Relaxed structures: Al4SiGe3P4

In Al4SiGe3P4, every Al atom was replaced by Ga, In or Tl. Each began in the structure of Al4SiGe3P4, and the atoms and the lattice relaxed within its symmetry.

Al4SiGe3P4 (Cm), relaxed in r2SCAN+SOC (our DFT code):
{"group": "Cm", "cell": {"a": 19.437, "b": 3.9, "c": 6.753, "beta": 96.65}, "sites": [["Al", "2a", 0.0006, 0.5, 0.5004], ["Al", "2a", 0.0028, 0, 0.0007], ["Al", "2a", 0.1658, 0.5, 0.2224], ["Al", "2a", 0.1659, 0, 0.7215], ["Ge", "2a", 0.3288, 0, 0.1124], ["Ge", "2a", 0.3293, 0.5, 0.607], ["Ge", "2a", 0.3734, 0.5, 0.9581], ["P", "2a", 0.0432, 0, 0.6801], ["P", "2a", 0.0433, 0.5, 0.1819], ["P", "2a", 0.2064, 0, 0.069], ["P", "2a", 0.2069, 0.5, 0.5688], ["Si", "2a", 0.3715, 0, 0.457]]}

Ga4SiGe3P4 (Cm), relaxed in PBEsol (our DFT code):
{"group": "Cm", "cell": {"a": 19.281, "b": 3.878, "c": 6.715, "beta": 96.66}, "sites": [["Ga", "2a", 0.0004, 0.5, 0.4999], ["Ga", "2a", 0.3342, 0.5, 0.2787], ["Ga", "2a", 0.3344, 0, 0.7775], ["Ga", "2a", 0.4977, 0.5, 0.9996], ["Ge", "2a", 0.126, 0, 0.0416], ["Ge", "2a", 0.1703, 0, 0.3931], ["Ge", "2a", 0.171, 0.5, 0.8872], ["P", "2a", 0.2928, 0, 0.4312], ["P", "2a", 0.2935, 0.5, 0.9308], ["P", "2a", 0.4571, 0, 0.8179], ["P", "2a", 0.4572, 0.5, 0.3204], ["Si", "2a", 0.1276, 0.5, 0.5427]]}

Ga4SiGe3P4 (Cm), relaxed in HSE06 (our DFT code):
{"group": "Cm", "cell": {"a": 19.354, "b": 3.895, "c": 6.744, "beta": 96.67}, "sites": [["Ga", "2a", 0.0004, 0.5, 0.5], ["Ga", "2a", 0.3341, 0.5, 0.2786], ["Ga", "2a", 0.3343, 0, 0.7775], ["Ga", "2a", 0.4979, 0.5, 0.9996], ["Ge", "2a", 0.1264, 0, 0.0419], ["Ge", "2a", 0.1704, 0, 0.3932], ["Ge", "2a", 0.1711, 0.5, 0.8872], ["P", "2a", 0.2926, 0, 0.4312], ["P", "2a", 0.2931, 0.5, 0.9307], ["P", "2a", 0.4569, 0, 0.818], ["P", "2a", 0.457, 0.5, 0.3201], ["Si", "2a", 0.1279, 0.5, 0.5428]]}

In4SiGe3P4 (Cm), relaxed in PBEsol (our DFT code):
{"group": "Cm", "cell": {"a": 20.381, "b": 4.079, "c": 7.063, "beta": 96.63}, "sites": [["Ge", "2a", 0.3291, 0, 0.1129], ["Ge", "2a", 0.3297, 0.5, 0.6068], ["Ge", "2a", 0.3683, 0.5, 0.9566], ["In", "2a", 0.1679, 0.5, 0.2232], ["In", "2a", 0.1682, 0, 0.7222], ["In", "2a", 0.4958, 0, 0.499], ["In", "2a", 0.4988, 0.5, 0.999], ["P", "2a", 0.0435, 0.5, 0.1827], ["P", "2a", 0.0435, 0, 0.6793], ["P", "2a", 0.213, 0, 0.0714], ["P", "2a", 0.2136, 0.5, 0.5709], ["Si", "2a", 0.3666, 0, 0.4552]]}

In4SiGe3P4 (Cm), relaxed in HSE06 (our DFT code):
{"group": "Cm", "cell": {"a": 20.448, "b": 4.094, "c": 7.089, "beta": 96.64}, "sites": [["Ge", "2a", 0.132, 0, 0.0436], ["Ge", "2a", 0.1706, 0, 0.3934], ["Ge", "2a", 0.1711, 0.5, 0.8871], ["In", "2a", 0.0012, 0, 0.0008], ["In", "2a", 0.0039, 0.5, 0.501], ["In", "2a", 0.3317, 0.5, 0.2778], ["In", "2a", 0.332, 0, 0.7768], ["P", "2a", 0.2864, 0, 0.4292], ["P", "2a", 0.2869, 0.5, 0.9286], ["P", "2a", 0.4564, 0, 0.8174], ["P", "2a", 0.4564, 0.5, 0.3203], ["Si", "2a", 0.1335, 0.5, 0.5448]]}

Tl4SiGe3P4 (Cm), relaxed in PBEsol (our DFT code):
{"group": "Cm", "cell": {"a": 20.651, "b": 4.139, "c": 7.169, "beta": 96.65}, "sites": [["Ge", "2a", 0.3296, 0, 0.1134], ["Ge", "2a", 0.3302, 0.5, 0.6067], ["Ge", "2a", 0.3667, 0.5, 0.9561], ["P", "2a", 0.0435, 0.5, 0.1832], ["P", "2a", 0.0437, 0, 0.6789], ["P", "2a", 0.2155, 0, 0.0726], ["P", "2a", 0.2162, 0.5, 0.5714], ["Si", "2a", 0.3651, 0, 0.4548], ["Tl", "2a", 0.1682, 0.5, 0.2234], ["Tl", "2a", 0.1689, 0, 0.7224], ["Tl", "2a", 0.4934, 0, 0.4984], ["Tl", "2a", 0.497, 0.5, 0.998]]}

Tl4SiGe3P4 (Cm), relaxed in r2SCAN+SOC (our DFT code):
{"group": "Cm", "cell": {"a": 20.694, "b": 4.14, "c": 7.169, "beta": 96.63}, "sites": [["Ge", "2a", 0.3294, 0, 0.1132], ["Ge", "2a", 0.33, 0.5, 0.6067], ["Ge", "2a", 0.3669, 0.5, 0.9562], ["P", "2a", 0.0437, 0.5, 0.1832], ["P", "2a", 0.0438, 0, 0.6791], ["P", "2a", 0.2156, 0, 0.0725], ["P", "2a", 0.2162, 0.5, 0.5715], ["Si", "2a", 0.3655, 0, 0.4549], ["Tl", "2a", 0.1681, 0.5, 0.2234], ["Tl", "2a", 0.1686, 0, 0.7223], ["Tl", "2a", 0.4933, 0, 0.4983], ["Tl", "2a", 0.4969, 0.5, 0.9982]]}

Tl4SiGe3P4 (Cm), relaxed in rMS-RPBEl (VASP):
{"group": "Cm", "cell": {"a": 20.872, "b": 4.176, "c": 7.244, "beta": 96.65}, "sites": [["Ge", "2a", 0.1324, 0, 0.0435], ["Ge", "2a", 0.1703, 0, 0.3924], ["Ge", "2a", 0.1711, 0.5, 0.8896], ["P", "2a", 0.2836, 0, 0.4279], ["P", "2a", 0.2843, 0.5, 0.9284], ["P", "2a", 0.4559, 0, 0.8153], ["P", "2a", 0.4564, 0.5, 0.3207], ["Si", "2a", 0.1355, 0.5, 0.5466], ["Tl", "2a", 0.0025, 0, 0.0008], ["Tl", "2a", 0.0071, 0.5, 0.5014], ["Tl", "2a", 0.3313, 0, 0.776], ["Tl", "2a", 0.3316, 0.5, 0.2781]]}

Tl4SiGe3P4 (Cm), relaxed in HSE06 (our DFT code):
{"group": "Cm", "cell": {"a": 20.705, "b": 4.145, "c": 7.179, "beta": 96.64}, "sites": [["Ge", "2a", 0.1331, 0, 0.0439], ["Ge", "2a", 0.1702, 0, 0.3934], ["Ge", "2a", 0.1708, 0.5, 0.8869], ["P", "2a", 0.284, 0, 0.4285], ["P", "2a", 0.2847, 0.5, 0.9276], ["P", "2a", 0.4562, 0.5, 0.3208], ["P", "2a", 0.4562, 0, 0.8169], ["Si", "2a", 0.1346, 0.5, 0.5452], ["Tl", "2a", 0.0029, 0, 0.0016], ["Tl", "2a", 0.0062, 0.5, 0.5016], ["Tl", "2a", 0.3314, 0.5, 0.2777], ["Tl", "2a", 0.3318, 0, 0.7766]]}

Tl4SiGe3P4 (Cm), held on the lattice of Al4SiGe3P4, relaxed in r2SCAN (our DFT code):
{"group": "Cm", "cell": {"a": 19.434, "b": 3.902, "c": 6.751, "beta": 96.64}, "sites": [["Ge", "2a", 0.1331, 0, 0.0348], ["Ge", "2a", 0.1683, 0, 0.3827], ["Ge", "2a", 0.1687, 0.5, 0.8767], ["P", "2a", 0.2832, 0, 0.3981], ["P", "2a", 0.2838, 0.5, 0.8944], ["P", "2a", 0.4537, 0.5, 0.3652], ["P", "2a", 0.4566, 0, 0.8579], ["Si", "2a", 0.1349, 0.5, 0.5352], ["Tl", "2a", 0.0046, 0, 0.0493], ["Tl", "2a", 0.0089, 0.5, 0.5431], ["Tl", "2a", 0.3317, 0.5, 0.2412], ["Tl", "2a", 0.3346, 0, 0.7421]]}

Tl4SiGe3P4 (Cm), held on the lattice of Al4SiGe3P4, relaxed in PBEsol (our DFT code):
{"group": "Cm", "cell": {"a": 19.399, "b": 3.898, "c": 6.74, "beta": 96.64}, "sites": [["Ge", "2a", 0.331, 0.5, 0.6202], ["Ge", "2a", 0.3317, 0, 0.1265], ["Ge", "2a", 0.3681, 0.5, 0.9682], ["P", "2a", 0.0426, 0.5, 0.1277], ["P", "2a", 0.0491, 0, 0.6167], ["P", "2a", 0.2158, 0.5, 0.6118], ["P", "2a", 0.2163, 0, 0.1208], ["Si", "2a", 0.3652, 0, 0.4687], ["Tl", "2a", 0.1628, 0.5, 0.269], ["Tl", "2a", 0.1687, 0, 0.7742], ["Tl", "2a", 0.4906, 0, 0.4448], ["Tl", "2a", 0.496, 0.5, 0.9307]]}

Tl4SiGe3P4 (Cm), held on the lattice of Al4SiGe3P4, relaxed in HSE06 (our DFT code):
{"group": "Cm", "cell": {"a": 19.426, "b": 3.903, "c": 6.753, "beta": 96.65}, "sites": [["Ge", "2a", 0.1335, 0, 0.0411], ["Ge", "2a", 0.1683, 0, 0.3891], ["Ge", "2a", 0.1689, 0.5, 0.8832], ["P", "2a", 0.2836, 0, 0.4196], ["P", "2a", 0.2843, 0.5, 0.9183], ["P", "2a", 0.4558, 0.5, 0.3347], ["P", "2a", 0.4569, 0, 0.8286], ["Si", "2a", 0.1351, 0.5, 0.5416], ["Tl", "2a", 0.004, 0, 0.0163], ["Tl", "2a", 0.008, 0.5, 0.5137], ["Tl", "2a", 0.3312, 0.5, 0.2675], ["Tl", "2a", 0.3326, 0, 0.7669]]}
